Relaxed structures: TaW3

In TaW3, every W atom was replaced by Nb or Re. Each began in the structure of TaW3, and the atoms and the lattice relaxed within its symmetry.

TaW3 (P4/nmm), relaxed in r2SCAN (our DFT code):
{"group": "P4/nmm", "origin": 2, "cell": {"a": 3.192, "c": 12.826}, "sites": [["Ta", "2c", 0.25, 0.25, 0.8111], ["W", "2c", 0.25, 0.25, 0.0599], ["W", "2c", 0.25, 0.25, 0.3171], ["W", "2c", 0.25, 0.25, 0.5625]]}

TaW3 (P4/nmm), relaxed in PBEsol (our DFT code):
{"group": "P4/nmm", "origin": 2, "cell": {"a": 3.176, "c": 12.759}, "sites": [["Ta", "2c", 0.25, 0.25, 0.8112], ["W", "2c", 0.25, 0.25, 0.0601], ["W", "2c", 0.25, 0.25, 0.3167], ["W", "2c", 0.25, 0.25, 0.5625]]}

TaW3 (P4/nmm), relaxed in vdW-DF3-opt1 (Quantum ESPRESSO):
{"group": "P4/nmm", "origin": 2, "cell": {"a": 3.182, "c": 12.783}, "sites": [["Ta", "2c", 0.25, 0.25, 0.8113], ["W", "2c", 0.25, 0.25, 0.0603], ["W", "2c", 0.25, 0.25, 0.3165], ["W", "2c", 0.25, 0.25, 0.5625]]}

TaW3 (P4/nmm), relaxed in optB86b-vdW (VASP):
{"group": "P4/nmm", "origin": 2, "cell": {"a": 3.193, "c": 12.826}, "sites": [["Ta", "2c", 0.25, 0.25, 0.8112], ["W", "2c", 0.25, 0.25, 0.0601], ["W", "2c", 0.25, 0.25, 0.3167], ["W", "2c", 0.25, 0.25, 0.5625]]}

TaW3 (P4/nmm), relaxed in r2SCAN+rVV10+SOC (our DFT code):
{"group": "P4/nmm", "origin": 2, "cell": {"a": 3.184, "c": 12.803}, "sites": [["Ta", "2c", 0.25, 0.25, 0.8111], ["W", "2c", 0.25, 0.25, 0.06], ["W", "2c", 0.25, 0.25, 0.317], ["W", "2c", 0.25, 0.25, 0.5625]]}

TaW3 (P4/nmm), relaxed in HSE06 (our DFT code):
{"group": "P4/nmm", "origin": 2, "cell": {"a": 3.187, "c": 12.808}, "sites": [["Ta", "2c", 0.25, 0.25, 0.811], ["W", "2c", 0.25, 0.25, 0.0597], ["W", "2c", 0.25, 0.25, 0.3174], ["W", "2c", 0.25, 0.25, 0.5625]]}

TaW3 (P4/nmm), relaxed in LDA (SIESTA):
{"group": "P4/nmm", "origin": 2, "cell": {"a": 3.158, "c": 12.684}, "sites": [["Ta", "2c", 0.25, 0.25, 0.8114], ["W", "2c", 0.25, 0.25, 0.0604], ["W", "2c", 0.25, 0.25, 0.3162], ["W", "2c", 0.25, 0.25, 0.5626]]}

TaNb3 (P4/nmm), relaxed in PBEsol (our DFT code):
{"group": "P4/nmm", "origin": 2, "cell": {"a": 3.274, "c": 13.097}, "sites": [["Nb", "2c", 0.25, 0.25, 0.0617], ["Nb", "2c", 0.25, 0.25, 0.3133], ["Nb", "2c", 0.25, 0.25, 0.5628], ["Ta", "2c", 0.25, 0.25, 0.8123]]}

TaNb3 (P4/nmm), relaxed in vdW-DF3-opt1 (Quantum ESPRESSO):
{"group": "P4/nmm", "origin": 2, "cell": {"a": 3.278, "c": 13.119}, "sites": [["Nb", "2c", 0.25, 0.25, 0.0618], ["Nb", "2c", 0.25, 0.25, 0.3131], ["Nb", "2c", 0.25, 0.25, 0.5628], ["Ta", "2c", 0.25, 0.25, 0.8124]]}

TaNb3 (P4/nmm), relaxed in optB86b-vdW (VASP):
{"group": "P4/nmm", "origin": 2, "cell": {"a": 3.288, "c": 13.161}, "sites": [["Nb", "2c", 0.25, 0.25, 0.0617], ["Nb", "2c", 0.25, 0.25, 0.3133], ["Nb", "2c", 0.25, 0.25, 0.5627], ["Ta", "2c", 0.25, 0.25, 0.8123]]}

TaNb3 (P4/nmm), relaxed in r2SCAN+rVV10+SOC (our DFT code):
{"group": "P4/nmm", "origin": 2, "cell": {"a": 3.292, "c": 13.185}, "sites": [["Nb", "2c", 0.25, 0.25, 0.0615], ["Nb", "2c", 0.25, 0.25, 0.3131], ["Nb", "2c", 0.25, 0.25, 0.5629], ["Ta", "2c", 0.25, 0.25, 0.8125]]}

TaNb3 (P4/nmm), relaxed in HSE06 (our DFT code):
{"group": "P4/nmm", "origin": 2, "cell": {"a": 3.298, "c": 13.161}, "sites": [["Nb", "2c", 0.25, 0.25, 0.0609], ["Nb", "2c", 0.25, 0.25, 0.3141], ["Nb", "2c", 0.25, 0.25, 0.5629], ["Ta", "2c", 0.25, 0.25, 0.8122]]}

TaNb3 (P4/nmm), relaxed in LDA (SIESTA):
{"group": "P4/nmm", "origin": 2, "cell": {"a": 3.251, "c": 13.013}, "sites": [["Nb", "2c", 0.25, 0.25, 0.0621], ["Nb", "2c", 0.25, 0.25, 0.3127], ["Nb", "2c", 0.25, 0.25, 0.5628], ["Ta", "2c", 0.25, 0.25, 0.8125]]}

TaRe3 (P4/nmm), unstable to distortion according to a learned potential, relaxed in PBEsol (our DFT code):
{"group": "P4/nmm", "origin": 2, "cell": {"a": 3.121, "c": 12.57}, "sites": [["Re", "2c", 0.25, 0.25, 0.0618], ["Re", "2c", 0.25, 0.25, 0.3127], ["Re", "2c", 0.25, 0.25, 0.5605], ["Ta", "2c", 0.25, 0.25, 0.8091]]}

TaRe3 (P4/nmm), unstable to distortion according to a learned potential, relaxed in optB86b-vdW (VASP):
{"group": "P4/nmm", "origin": 2, "cell": {"a": 3.139, "c": 12.648}, "sites": [["Re", "2c", 0.25, 0.25, 0.0619], ["Re", "2c", 0.25, 0.25, 0.3124], ["Re", "2c", 0.25, 0.25, 0.5602], ["Ta", "2c", 0.25, 0.25, 0.8091]]}

TaRe3 (P4/nmm), unstable to distortion according to a learned potential, relaxed in r2SCAN+rVV10+SOC (our DFT code):
{"group": "P4/nmm", "origin": 2, "cell": {"a": 3.127, "c": 12.599}, "sites": [["Re", "2c", 0.25, 0.25, 0.0618], ["Re", "2c", 0.25, 0.25, 0.3134], ["Re", "2c", 0.25, 0.25, 0.56], ["Ta", "2c", 0.25, 0.25, 0.8091]]}

TaRe3 (P4/nmm), unstable to distortion according to a learned potential, relaxed in HSE06 (our DFT code):
{"group": "P4/nmm", "origin": 2, "cell": {"a": 3.132, "c": 12.61}, "sites": [["Re", "2c", 0.25, 0.25, 0.0601], ["Re", "2c", 0.25, 0.25, 0.3114], ["Re", "2c", 0.25, 0.25, 0.5531], ["Ta", "2c", 0.25, 0.25, 0.8069]]}

TaNb3 (P4/nmm), held on the lattice of TaW3, relaxed in r2SCAN (our DFT code):
{"group": "P4/nmm", "origin": 2, "cell": {"a": 3.192, "c": 12.828}, "sites": [["Nb", "2c", 0.25, 0.25, 0.0615], ["Nb", "2c", 0.25, 0.25, 0.3136], ["Nb", "2c", 0.25, 0.25, 0.5627], ["Ta", "2c", 0.25, 0.25, 0.8122]]}

TaNb3 (P4/nmm), held on the lattice of TaW3, relaxed in PBEsol (our DFT code):
{"group": "P4/nmm", "origin": 2, "cell": {"a": 3.176, "c": 12.759}, "sites": [["Nb", "2c", 0.25, 0.25, 0.0615], ["Nb", "2c", 0.25, 0.25, 0.3137], ["Nb", "2c", 0.25, 0.25, 0.5627], ["Ta", "2c", 0.25, 0.25, 0.8122]]}

TaNb3 (P4/nmm), held on the lattice of TaW3, relaxed in optB86b-vdW (VASP):
{"group": "P4/nmm", "origin": 2, "cell": {"a": 3.193, "c": 12.826}, "sites": [["Nb", "2c", 0.25, 0.25, 0.0615], ["Nb", "2c", 0.25, 0.25, 0.3137], ["Nb", "2c", 0.25, 0.25, 0.5626], ["Ta", "2c", 0.25, 0.25, 0.8122]]}

TaNb3 (P4/nmm), held on the lattice of TaW3, relaxed in r2SCAN+rVV10+SOC (our DFT code):
{"group": "P4/nmm", "origin": 2, "cell": {"a": 3.184, "c": 12.803}, "sites": [["Nb", "2c", 0.25, 0.25, 0.0614], ["Nb", "2c", 0.25, 0.25, 0.3136], ["Nb", "2c", 0.25, 0.25, 0.5628], ["Ta", "2c", 0.25, 0.25, 0.8123]]}

TaNb3 (P4/nmm), held on the lattice of TaW3, relaxed in HSE06 (our DFT code):
{"group": "P4/nmm", "origin": 2, "cell": {"a": 3.187, "c": 12.808}, "sites": [["Nb", "2c", 0.25, 0.25, 0.0609], ["Nb", "2c", 0.25, 0.25, 0.3146], ["Nb", "2c", 0.25, 0.25, 0.5628], ["Ta", "2c", 0.25, 0.25, 0.8119]]}
